Computed properties of BiSbO3 (P21)

BiSbO3 was derived from Bi2O3 (P21/c) by replacing 50% of the Bi by Sb in an ordered pattern.

PBEsol: plane-wave DFT (VASP), gave the structure
G0W0@r2SCAN: many-body GW (VASP), at the PBEsol geometry
SevenNet-0: machine-learned potential, relaxed for itself

Computing times, on virtual CPUs of a shared Intel Xeon server
Method | k-points | One run
PBEsol (VASP) | 4×3×3 | 5.9 min on 2 CPUs
r2SCAN (VASP) | 4×3×3 | 7.1 min on 2 CPUs
TASK (VASP) | 4×3×3 | 6.1 min on 2 CPUs
HSE06 (VASP) | 2×2×2 | 6.6 min on 16 CPUs
G0W0@r2SCAN (VASP) | 2×2×2 | 19 min on 16 CPUs
evGW@r2SCAN (VASP) | 2×1×2 | 20 min on 16 CPUs
SevenNet-0 | n/a | under 1 s on 1 CPU
One run is the wall time to compute the 20-atom cell from scratch, at fixed geometry with those k-points, plus any analysis of its bands, orbitals and charges, which differs between methods.

The G0W0@r2SCAN k-mesh misses a band edge, which was reached by a step of 0.08 eV along the PBEsol bands. Spin-orbit coupling is left out of the properties listed below, though the crystal holds Bi and Sb.

The crystal is monoclinic, P21 (No. 4), with a = 5.691 Å, b = 8.135 Å, c = 7.387 Å, β = 112.6°. Its sites are O 2a (0.038, 0.968, 0.255), 2a (0.511, 0.020, 0.261), 2a (0.622, 0.449, 0.373), 2a (0.160, 0.034, 0.884), 2a (0.191, 0.306, 0.450), 2a (0.326, 0.690, 0.021); Sb 2a (0.595, 0.331, 0.606), 2a (0.473, 0.461, 0.016); Bi 2a (0.093, 0.193, 0.116), 2a (0.010, 0.548, 0.462).

Property | Method and value
Band gap (eV) | PBEsol gives 2.03, G0W0@r2SCAN gives 3.03
Formation energy (eV/atom) | PBEsol gives −1.342, SevenNet-0 gives −1.300
Volume per atom (Å³) | PBEsol gives 15.79, SevenNet-0 gives 17.16
Bulk modulus (GPa) | SevenNet-0 gives 24
Harmonic-mean hole mass (m_e) | PBEsol gives 1.31

In PBEsol the gap is indirect; the valence edge is mainly O p. evGW@r2SCAN tends to overestimate gaps. The self-consistent evGW@r2SCAN in the program VASP gives a band gap of 3.24 eV.

At 0 K, SevenNet-0 finds no imaginary vibration in a supercell of 40 atoms.